Cu3AsS3Se (Aem2)

This crystal was derived from Cu3AsS3Se (Cm) by rearranging the S and Se atoms into a pattern of space group Aem2.

Structure relaxed by r2SCAN in the program VASP. Relaxed separately: PBEsol (Quantum ESPRESSO) and the machine-learned potential PET-OMat-S.

Computing times, on virtual CPUs of a shared Intel Xeon server
Method | k-points | One run
r2SCAN (VASP) | 5×5×5 | not given
r2SCAN (GPAW) | 5×5×5 | 9.1 min on 8 CPUs
PBEsol (Quantum ESPRESSO) | 5×5×5 | not given
r2SCAN-L (VASP) | 5×5×5 | not given
HSE06 (VASP) | 6×6×6 | not given
PET-OMat-S | n/a | under 1 s on 1 CPU
One run is the wall time to compute the 16-atom cell from scratch, at fixed geometry with those k-points, plus any analysis of its bands, orbitals and charges, which differs between methods. HSE06 (VASP) takes its exact exchange from every second k-point along each axis.

The formation energy's elemental references include the S8 molecule. The density of states is a broadened average over interpolated bands, and can be 20% or more from the value at the Fermi level itself. The k-mesh alone can make changes of about 3% in the density of states, so its trend here is hardly resolved.

The crystal is orthorhombic (Aem2). Its primitive cell in extended XYZ format, in Å:
16
Lattice="-2.1247 6.15 -0.0152 -6.5064 0.0574 0.0152 0.018 0.025 7.5746" pbc="T T T"
S -4.339 0.679 0.058
S -2.14 3.737 3.73
S -5.426 3.743 1.869
S -1.11 0.64 1.919
S -2.183 3.676 0.043
S -4.365 0.642 3.745
Se -1.132 0.675 5.716
Se -5.448 3.778 5.647
Cu -2.107 5.97 0.088
Cu -4.289 2.935 3.685
Cu -5.552 6.164 5.674
Cu -1.068 2.92 1.887
Cu -5.384 6.024 1.887
Cu -1.236 3.06 5.674
As -4.348 2.959 0.045
As -2.148 6.017 3.729

Formation energy (eV/atom): r2SCAN gives −0.270, PBEsol gives −0.209, PET-OMat-S gives −0.196
Volume per atom (Å³): r2SCAN gives 18.89, PBEsol gives 18.54, PET-OMat-S gives 19.43
Bulk modulus (GPa): PET-OMat-S gives 71
Density of states within 0.4 eV of E_F (states/eV per atom): r2SCAN gives 0.21, PBEsol gives 0.33

It has no band gap in r2SCAN, and the states at the Fermi level are mainly Cu d and S p.

At 0 K, PET-OMat-S finds no imaginary vibration in a supercell of 64 atoms.